Computed properties of NbNO5 (P4/nmm)

This crystal was built from TaPO5 (P4/n) by replacing Ta by Nb, then replacing P by N.

How was it computed?
The geometry is from PBEsol (VASP, 520 eV cutoff) under symmetry constraints. Single-point runs followed with the hybrid HSE06@PBE (GPAW). Values from the machine-learned potential MACE-MPA-0 follow a separate relaxation.

Computing times, on virtual CPUs of a shared Intel Xeon server
Method | k-points | One run
PBEsol (VASP) | 4×4×6 | not given
r2SCAN (VASP) | 4×4×6 | not given
HSE06@PBE (GPAW) | 2×2×3 | 2.2 min on 2 CPUs
MACE-MPA-0 | n/a | under 1 s on 1 CPU
One run is the wall time to compute the 14-atom cell from scratch, at fixed geometry with those k-points, plus any analysis of its bands, orbitals and charges, which differs between methods.

A machine-learned potential finds that this structure, once disturbed, distorts and gains at least 13 meV per atom.

Where are the atoms?
The crystal is tetragonal (P4/nmm). Its primitive cell in fractional coordinates:
a, b, c = 6.155, 6.155, 3.916 Å; α, β, γ = 90°, 90°, 90°
O 0 0.5 0.1888
O 0.5 0 0.8112
O 0.6775 0.5 0.7062
O 0.3225 0.5 0.7062
O 0.1775 0 0.2938
O 0.8225 0 0.2938
O 0.5 0.3225 0.2938
O 0.5 0.6775 0.2938
O 0 0.8225 0.7062
O 0 0.1775 0.7062
N 0.5 0.5 0.5
N 0 0 0.5
Nb 0 0.5 0.7148
Nb 0.5 0 0.2852

What does the calculation predict?
Property | Method and value
Band gap (eV) | PBEsol gives 2.02, HSE06@PBE gives 4.10
Formation energy (eV/atom) | PBEsol gives −1.230, MACE-MPA-0 gives −1.157
Volume per atom (Å³) | PBEsol gives 10.59, MACE-MPA-0 gives 11.42
Mean static permittivity | PBEsol gives 38.2
Bulk modulus (GPa) | PBEsol gives 154, MACE-MPA-0 gives 121

In PBEsol the gap is indirect; the valence edge is mainly O p; the conduction edge is mainly Nb d. In GPAW, PBEsol gives a band gap of 2.35 eV.

What is known of its stability?
At 0 K, PBEsol finds it unstable, with imaginary vibration at the zone centre (down to 94i cm⁻¹).